Relaxed structures: TaNbC2

In TaNbC2, one Nb atom in 8 was replaced by Sn, W or Pb. All runs used one cell of 32 atoms, in which the atoms and the lattice relaxed.

Sn substituting for Nb in TaNbC2 (Pmma), 1 in 8, relaxed in PBEsol:
{"group": "Fmm2", "cell": {"a": 10.672, "b": 12.378, "c": 10.723}, "sites": [["C", "8d", 0.1241, 0, 0.2488], ["C", "8d", 0.1277, 0, 0.7452], ["C", "16e", 0.1249, 0.2499, 0.7514], ["C", "16e", 0.1258, 0.1251, 0.4997], ["C", "16e", 0.1273, 0.1278, 0.002], ["Nb", "4a", 0, 0, 0.4171], ["Nb", "8b", 0.25, 0.25, 0.0847], ["Nb", "8c", 0, 0.2489, 0.4179], ["Nb", "8d", 0.249, 0, 0.0818], ["Sn", "4a", 0, 0, 0.9156], ["Ta", "8c", 0, 0.1261, 0.6648], ["Ta", "8c", 0, 0.1264, 0.1674], ["Ta", "16e", 0.249, 0.1246, 0.3334]]}

W substituting for Nb in TaNbC2 (Pmma), 1 in 8, relaxed in PBEsol:
{"group": "Fmm2", "cell": {"a": 10.622, "b": 12.318, "c": 10.661}, "sites": [["C", "8d", 0.1232, 0, 0.7534], ["C", "8d", 0.1253, 0, 0.2498], ["C", "16e", 0.1238, 0.1223, 0.9984], ["C", "16e", 0.1246, 0.1254, 0.5004], ["C", "16e", 0.125, 0.2495, 0.2496], ["Nb", "4a", 0, 0, 0.4175], ["Nb", "8b", 0.25, 0.25, 0.0819], ["Nb", "8c", 0, 0.249, 0.9167], ["Nb", "8d", 0.2481, 0, 0.5838], ["Ta", "8c", 0, 0.1239, 0.1659], ["Ta", "8c", 0, 0.1254, 0.6678], ["Ta", "16e", 0.2483, 0.1254, 0.3331], ["W", "4a", 0, 0, 0.9176]]}

Pb substituting for Nb in TaNbC2 (Pmma), 1 in 8, relaxed in PBEsol:
{"group": "Fmm2", "cell": {"a": 10.717, "b": 12.417, "c": 10.76}, "sites": [["C", "8d", 0.1234, 0, 0.2482], ["C", "8d", 0.1304, 0, 0.7409], ["C", "16e", 0.1245, 0.2491, 0.7523], ["C", "16e", 0.1261, 0.125, 0.4994], ["C", "16e", 0.1298, 0.1308, 0.0038], ["Nb", "4a", 0, 0, 0.4171], ["Nb", "8b", 0.25, 0.25, 0.0868], ["Nb", "8c", 0, 0.2481, 0.419], ["Nb", "8d", 0.2486, 0, 0.081], ["Pb", "4a", 0, 0, 0.9152], ["Ta", "8c", 0, 0.126, 0.6633], ["Ta", "8c", 0, 0.1275, 0.1679], ["Ta", "16e", 0.2477, 0.1248, 0.3328]]}
